Computed properties of LiMnBi2 (P4/nmm)

This crystal was derived from CaMnBi2 (P4/nmm) by replacing Ca by Li.

The geometry is from PBEsol (420 eV cutoff) under symmetry constraints. Single-point runs followed with r2SCAN. Values from the machine-learned potential PET-OMat-S follow a separate relaxation.

Computing times, on virtual CPUs of a shared Intel Xeon (Granite Rapids) server
Method | k-points | One run
PBEsol | 9×9×4 | 2.3 min on 1 CPU
r2SCAN | 9×9×4 | 2.8 min on 2 CPUs
PET-OMat-S | n/a | under 1 s on 1 CPU
One run is the wall time to compute the 8-atom cell from scratch, at fixed geometry with those k-points, plus any analysis of its bands, orbitals and charges, which differs between methods.

A machine-learned potential finds that this structure, once disturbed, distorts and gains at least 34 meV per atom. The density of states is a broadened average over interpolated bands, and can be 20% or more from the value at the Fermi level itself. The formation energy's elemental references include antiferromagnetic fcc Mn. Bulk LiMnBi2 was computed with parallel spins. At its relaxed geometry under PBEsol, the lower of two antiparallel starts ends about 60 meV per magnetic atom lower, so the moment, gap and stability given are not the ground state's.

The crystal is tetragonal, P4/nmm (No. 129, origin choice 1), with a = 4.402 Å, c = 9.436 Å. Its sites are Li 2c (1/2, 0, 0.227); Mn 2a (0, 0, 0); Bi 2b (0, 0, 1/2), 2c (0, 1/2, 0.176).

Property | Method and value
Formation energy (eV/atom) | PBEsol gives 0.081, PET-OMat-S gives 0.062
Spin moment per atom (μB) | PBEsol gives 0.83, r2SCAN gives 0.97
Volume per atom (Å³) | PBEsol gives 22.86, PET-OMat-S gives 25.06
Density of states at E_F (states/eV per atom) | PBEsol gives 0.70, r2SCAN gives 0.60

It has no band gap in PBEsol, and the states at the Fermi level are mainly Mn d and Bi p.

At 0 K, PET-OMat-S finds a vibration that is very soft or unstable. In PBEsol it is unstable against its elements.